Relaxed structures: NaInSe2

Hydrostatic pressure was applied to NaInSe2. The atoms and the lattice relaxed at each pressure.

NaInSe2 (R-3m), relaxed in PBE+D3 (VASP):
{"group": "R-3m", "cell": {"a": 4.005, "c": 20.689}, "sites": [["In", "3a", 0, 0, 0], ["Na", "3b", 0, 0, 0.5], ["Se", "6c", 0, 0, 0.2583]]}

NaInSe2 (R-3m), relaxed in LDA (SIESTA):
{"group": "R-3m", "cell": {"a": 3.95, "c": 20.553}, "sites": [["In", "3a", 0, 0, 0], ["Na", "3b", 0, 0, 0.5], ["Se", "6c", 0, 0, 0.2584]]}

NaInSe2 (R-3m), at 1 GPa, relaxed in PBEsol (Quantum ESPRESSO):
{"group": "R-3m", "cell": {"a": 3.947, "c": 20.682}, "sites": [["In", "3a", 0, 0, 0], ["Na", "3b", 0, 0, 0.5], ["Se", "6c", 0, 0, 0.259]]}

NaInSe2 (R-3m), at 1 GPa, relaxed in PBE+D3 (VASP):
{"group": "R-3m", "cell": {"a": 3.981, "c": 20.473}, "sites": [["In", "3a", 0, 0, 0], ["Na", "3b", 0, 0, 0.5], ["Se", "6c", 0, 0, 0.2575]]}

NaInSe2 (R-3m), at 1 GPa, relaxed in LDA (SIESTA):
{"group": "R-3m", "cell": {"a": 3.928, "c": 20.352}, "sites": [["In", "3a", 0, 0, 0], ["Na", "3b", 0, 0, 0.5], ["Se", "6c", 0, 0, 0.2577]]}

NaInSe2 (R-3m), at 2 GPa, relaxed in PBEsol (Quantum ESPRESSO):
{"group": "R-3m", "cell": {"a": 3.926, "c": 20.474}, "sites": [["In", "3a", 0, 0, 0], ["Na", "3b", 0, 0, 0.5], ["Se", "6c", 0, 0, 0.2582]]}

NaInSe2 (R-3m), at 2 GPa, relaxed in PBE+D3 (VASP):
{"group": "R-3m", "cell": {"a": 3.959, "c": 20.284}, "sites": [["In", "3a", 0, 0, 0], ["Na", "3b", 0, 0, 0.5], ["Se", "6c", 0, 0, 0.2569]]}

NaInSe2 (R-3m), at 2 GPa, relaxed in LDA (SIESTA):
{"group": "R-3m", "cell": {"a": 3.909, "c": 20.171}, "sites": [["In", "3a", 0, 0, 0], ["Na", "3b", 0, 0, 0.5], ["Se", "6c", 0, 0, 0.257]]}

NaInSe2 (R-3m), at 4 GPa, relaxed in PBEsol (Quantum ESPRESSO):
{"group": "R-3m", "cell": {"a": 3.889, "c": 20.112}, "sites": [["In", "3a", 0, 0, 0], ["Na", "3b", 0, 0, 0.5], ["Se", "6c", 0, 0, 0.257]]}

NaInSe2 (R-3m), at 4 GPa, relaxed in PBE+D3 (VASP):
{"group": "R-3m", "cell": {"a": 3.92, "c": 19.965}, "sites": [["In", "3a", 0, 0, 0], ["Na", "3b", 0, 0, 0.5], ["Se", "6c", 0, 0, 0.2558]]}

NaInSe2 (R-3m), at 4 GPa, relaxed in LDA (SIESTA):
{"group": "R-3m", "cell": {"a": 3.875, "c": 19.837}, "sites": [["In", "3a", 0, 0, 0], ["Na", "3b", 0, 0, 0.5], ["Se", "6c", 0, 0, 0.2559]]}
